Sc2NiAl8 (P4/mmm)

Sc2NiAl8 was derived from Zr2NiAl8 (P4/mmm) by replacing Zr by Sc.

The geometry is from r2SCAN (500 eV cutoff) under symmetry constraints. Values from the hybrid HSE06 and PBEsol follow a separate relaxation.

Computing times, on virtual CPUs of a shared AMD EPYC server
Method | k-points | One run
r2SCAN | 7×7×3 | 15 s on 1 CPU
PBEsol | 7×7×3 | 19 s on 1 CPU
r2SCAN+SOC | 7×7×3 | 39 s on 1 CPU
HSEsol | 7×7×3 | 48 s on 2 CPUs
HSE06 | 7×7×3 | 48 s on 2 CPUs
PBEsol+DMFT (w2dynamics) | 8×8×4 | not given
One run is the wall time to compute the 11-atom cell from scratch, at fixed geometry with those k-points, plus any analysis of its bands, orbitals and charges, which differs between methods. DMFT's k-points and times are for primitive cells, which can have fewer atoms, and one run covers its bands and all the iterations of its loop.

The properties listed below are for a state with no moment on Ni. The resistivity is only the part that phonons cause in a perfect, ordered crystal, by the Boltzmann equation with harmonic phonons and no thermal expansion. In tests, half of 74 compounds measured 1.1 to 2 times r2SCAN's value, or 1.2 to 2.1 times PBEsol's, in part from their defects. A quarter measured more, carbides often several times as much, and a few about a third less than was computed. The mean over directions is the inverse of the mean conductivity, and is near a polycrystal's value. HSE06 tends to make a metal's bands too wide and its moments too large, so a GGA is often nearer to measurement.

Property | Method and value
Formation energy (eV/atom) | r2SCAN gives −0.508, HSE06 gives −0.521, PBEsol gives −0.488
Volume per atom (Å³) | r2SCAN gives 16.42, HSE06 gives 16.47, PBEsol gives 16.28
Resistivity from phonons at 300 K (mean over directions), in μΩ cm | r2SCAN gives 9.8, PBEsol gives 10.0
Bulk modulus (GPa) | HSE06 gives 99, PBEsol gives 99

It has no band gap in r2SCAN, and the states at the Fermi level are mainly Al p and Sc d. It has none in HSEsol or HSE06 either. Dynamical mean-field theory (PBEsol+DMFT in w2dynamics; U = 8.5 eV and J = 0.93 eV on Ni d) describes the paramagnet at 600 K. Such results depend on U and J. The paramagnet is a Fermi liquid. It has a mass enhancement of 1.0 and no large unscreened d moment.

At 0 K, r2SCAN finds no imaginary vibration in a supercell of 198 atoms.

data_Sc2NiAl8
_symmetry_space_group_name_H-M 'P4/mmm'
_symmetry_Int_Tables_number 123
_cell_length_a 4.113
_cell_length_b 4.113
_cell_length_c 10.677
_cell_angle_alpha 90
_cell_angle_beta 90
_cell_angle_gamma 90
loop_
_atom_site_label
_atom_site_fract_x
_atom_site_fract_y
_atom_site_fract_z
Al1 0 0.5 0.5
Al2 0.5 0.5 0.3072
Al3 0 0.5 0.1233
Ni1 0 0 0
Sc1 0 0 0.3107